Computed properties of Mg5Cd3S8 (P-42m)

This crystal was derived from Mg5Cd3S8 (P-4; itself made from Cd3ZnS4 by substitution) by rearranging the Mg and Cd atoms into a pattern of space group P-42m.

Structure relaxed by PBEsol in the program VASP. Also run on that structure: the hybrid HSE06 (VASP) and TPSS (VASP). Relaxed separately: the machine-learned potential PET-MAD-S 1.6.

Computing times, on virtual CPUs of a shared server
Method | k-points | One run
PBEsol (VASP) | 4×4×2 | 3.3 min on 2 CPUs
TPSS (VASP) | 4×4×2 | 8.2 min on 2 CPUs
HSE06 (VASP) | 2×2×1 | 7.3 min on 1 CPU
PET-MAD-S 1.6 | n/a | under 1 s on 1 CPU
One run is the wall time to compute the 16-atom cell from scratch, at fixed geometry with those k-points, plus any analysis of its bands, orbitals and charges, which differs between methods.

The formation energy's elemental references include the S8 molecule.

data_Mg5Cd3S8
_symmetry_space_group_name_H-M 'P-42m'
_symmetry_Int_Tables_number 111
_cell_length_a 5.727
_cell_length_b 5.727
_cell_length_c 11.384
_cell_angle_alpha 90
_cell_angle_beta 90
_cell_angle_gamma 90
loop_
_atom_site_label
_atom_site_fract_x
_atom_site_fract_y
_atom_site_fract_z
Mg1 0 0.5 0.2477
Mg2 0 0 0
Cd1 0.5 0.5 0.5
S1 0.2438 0.7562 0.1269
S2 0.2503 0.2503 0.368
Cd2 0.5 0.5 0
Cd3 0 0 0.5

Mg has 4 S at 2.44 to 2.45 Å; Cd has 4 S at 2.52 to 2.53 Å.

At 0 K, PET-MAD-S 1.6 finds no imaginary vibration in a supercell of 64 atoms.

Property | Method and value
Band gap (eV) | PBEsol gives 2.29, HSE06 gives 3.52, TPSS gives 2.62
Formation energy (eV/atom) | PBEsol gives −1.115, PET-MAD-S 1.6 gives −1.360
Volume per atom (Å³) | PBEsol gives 23.33, PET-MAD-S 1.6 gives 23.63
Bulk modulus (GPa) | PET-MAD-S 1.6 gives 59
Harmonic-mean electron mass (m_e) | PBEsol gives 0.217
Harmonic-mean hole mass (m_e) | PBEsol gives 0.55

In PBEsol the gap is direct; the valence edge is mainly S p; the conduction edge is mainly S s and Cd s.